Relaxed structures from a DFT study of Ga on Ce's site in CeO2 (Fm-3m)

They can include metastable forms and reference structures, such as a clean host or a free molecule. Learned potentials proposed many of the starting structures, and made any amorphous part.

A periodic cell (Ce19GaO40, net moment 1 μB), relaxed in DD-RSH-CAM:
60
Lattice="-2.7188 5.4377 8.1565 8.1565 5.4377 2.7188 -8.1565 5.4377 -2.7188" pbc="T T T"
O -6.968 6.526 -1.596
O -4.183 6.875 -1.312
Ce -2.794 8.096 -0.058
Ce -2.707 2.717 0.036
Ce -5.487 5.372 -0.015
Ce -0.01 5.435 -0.003
O -1.007 9.925 0.849
O -6.794 6.864 1.234
O 1.3 3.865 1.332
O -4.109 3.977 1.325
O -1.352 7.032 1.331
O 3.99 4.16 1.404
O -1.381 4.28 1.374
O 1.384 6.573 1.391
O -4.099 6.7 1.419
O -3.918 9.418 1.403
O 1.579 9.201 1.61
Ce -0.044 2.693 2.719
Ce 2.725 5.388 2.742
Ce -2.741 5.459 2.724
Ce -5.441 8.143 2.721
Ce 0.059 8.079 2.754
Ce -2.786 10.975 2.771
O -1.413 9.423 3.839
O -1.4 6.672 4.028
O 1.451 4.141 4.091
O 3.96 6.694 4.08
O 1.287 6.871 4.124
O -6.895 9.405 4.066
O -4.156 9.607 4.092
O -4.028 12.331 4.066
O -1.309 3.964 4.159
O -4.115 6.895 4.163
O 1.333 9.594 4.201
O -9.666 9.812 4.213
O -1.353 12.129 4.203
O 6.557 7.072 4.328
Ce -2.711 8.141 5.425
Ce -5.455 10.833 5.441
Ce 0.014 10.909 5.442
Ce -0.017 5.442 5.469
Ce 2.705 8.171 5.465
Ce -2.728 13.626 5.49
O -1.194 7.037 6.622
O -1.368 9.702 6.73
O 1.359 12.14 6.727
O 1.431 6.688 6.827
O -4.055 9.332 6.819
O -6.738 9.612 6.779
O 4.106 9.622 6.767
O -4.118 12.05 6.794
O -3.837 6.59 6.921
O 1.392 9.42 6.884
O -1.391 12.45 6.877
Ga -2.539 5.626 7.938
Ce -0.03 8.143 8.139
Ce 2.743 10.837 8.201
Ce 0.01 13.6 8.208
O 3.882 9.271 9.409
O 1.473 12.318 9.483
